Relaxed structures: Sc2Si2O7

The amount of Mg in Sc2Si2O7 was varied, by putting it in place of one Sc atom in cells of 33 and 22 atoms. In each cell the atoms and the lattice relaxed.

Mg substituting for Sc in Sc2Si2O7 (C2/m), 16.7% Mg, spin-polarized, relaxed in PBEsol (Quantum ESPRESSO):
{"group": "C2", "cell": {"a": 12.525, "b": 8.556, "c": 7.068, "beta": 92.18}, "sites": [["Mg", "2b", 0, 0.9734, 0.5], ["O", "2a", 0, 0.1686, 0], ["O", "4c", 0.0086, 0.8257, 0.2706], ["O", "4c", 0.0089, 0.5092, 0.2731], ["O", "4c", 0.0567, 0.1674, 0.6676], ["O", "4c", 0.1083, 0.6648, 0.0041], ["O", "4c", 0.157, 0.3235, 0.3948], ["O", "4c", 0.1586, 0.0079, 0.3954], ["O", "4c", 0.1652, 0.6671, 0.6619], ["O", "4c", 0.1751, 0.008, 0.9437], ["O", "4c", 0.176, 0.325, 0.9429], ["O", "4c", 0.2311, 0.6664, 0.3256], ["Sc", "2b", 0, 0.3585, 0.5], ["Sc", "4c", 0.1632, 0.8574, 0.171], ["Sc", "4c", 0.1667, 0.4769, 0.1657], ["Si", "4c", 0.0587, 0.6688, 0.7851], ["Si", "4c", 0.1103, 0.1667, 0.8828], ["Si", "4c", 0.2255, 0.1649, 0.4513]]}

Mg substituting for Sc in Sc2Si2O7 (C2/m), 25% Mg, spin-polarized, relaxed in PBEsol (Quantum ESPRESSO):
22
Lattice="6.3923 0 -0.0239 -2.1659 -4.2893 -4.5947 -2.1659 4.2893 -4.5947" pbc="T T T"
O -0.768 -0.001 -7.889
Si -3.306 0.016 -7.354
O 1.537 -0.016 -6.897
Si -0.019 -0.021 -6.424
O -2.531 0.01 -5.902
O 2.954 -2.927 -5.59
O -0.279 -1.362 -5.551
O 2.94 2.946 -5.569
O -0.259 1.351 -5.544
Mg 1.03 -2.643 -4.607
Sc -2.166 -1.67 -4.595
Sc -2.166 1.64 -4.595
Sc 1.03 2.681 -4.607
O 2.34 -1.362 -3.663
O 2.32 1.351 -3.669
O -0.893 -2.927 -3.623
O -0.88 2.946 -3.644
O 4.591 0.01 -3.312
Si 2.079 -0.021 -2.789
O 0.523 -0.016 -2.317
Si 5.366 0.016 -1.859
O 2.829 -0.001 -1.325
